Crystal record: SrYTiB2O7 (R3)

SrYTiB2O7 was derived from SrAl2B2O7 (R32) by replacing Al by Ti, then replacing 50% of the Ti by Y in an ordered pattern.

Structure relaxed by PBEsol in the program VASP. Relaxed separately: the machine-learned potential SevenNet-0.

Computing times, on virtual CPUs of a shared server
Method | k-points | One run
PBEsol (VASP) | 7×7×7 | 3.4 min on 6 CPUs
revTPSS (VASP) | 7×7×7 | 8.9 min on 8 CPUs
SevenNet-0 | n/a | under 1 s on 1 CPU
One run is the wall time to compute the 12-atom cell from scratch, at fixed geometry with those k-points, plus any analysis of its bands, orbitals and charges, which differs between methods.

A machine-learned potential finds that this structure, once disturbed, distorts and gains at least 19 meV per atom. The density of states is a broadened average over interpolated bands, and can be 20% or more from the value at the Fermi level itself. The orbitals' densities at the program's own Fermi level add up to more than the PBEsol density of states. Two such values in three are over 10% too low, and some by half. PBEsol often misses the gap of magnetic compounds like this one. The spins were started parallel, and another order may lie lower.

Property | Method and value
Formation energy (eV/atom) | PBEsol gives −2.847, SevenNet-0 gives −2.858
Spin moment per atom (μB) | PBEsol gives 0.08
Volume per atom (Å³) | PBEsol gives 16.75, SevenNet-0 gives 17.41
Bulk modulus (GPa) | SevenNet-0 gives 64
Density of states within 0.4 eV of E_F (states/eV per atom) | PBEsol gives 0.25

It has no band gap in PBEsol, and the states at the Fermi level are mainly Ti d.

At 0 K, SevenNet-0 finds it unstable, with imaginary vibration in a supercell of 48 atoms (down to 42i cm⁻¹).

data_SrYTiB2O7
_symmetry_space_group_name_H-M 'R3'
_symmetry_Int_Tables_number 146
_cell_length_a 5.146
_cell_length_b 5.146
_cell_length_c 26.29
_cell_angle_alpha 90
_cell_angle_beta 90
_cell_angle_gamma 120
loop_
_atom_site_label
_atom_site_fract_x
_atom_site_fract_y
_atom_site_fract_z
B1 0 0 0.7285
B2 0 0 0.2735
O1 0.2766 0.0165 0.2732
O2 0 0 0.4935
O3 0.4209 0.0462 0.0608
Y1 0 0 0.5721
Ti1 0 0 0.4253
Sr1 0 0 0.005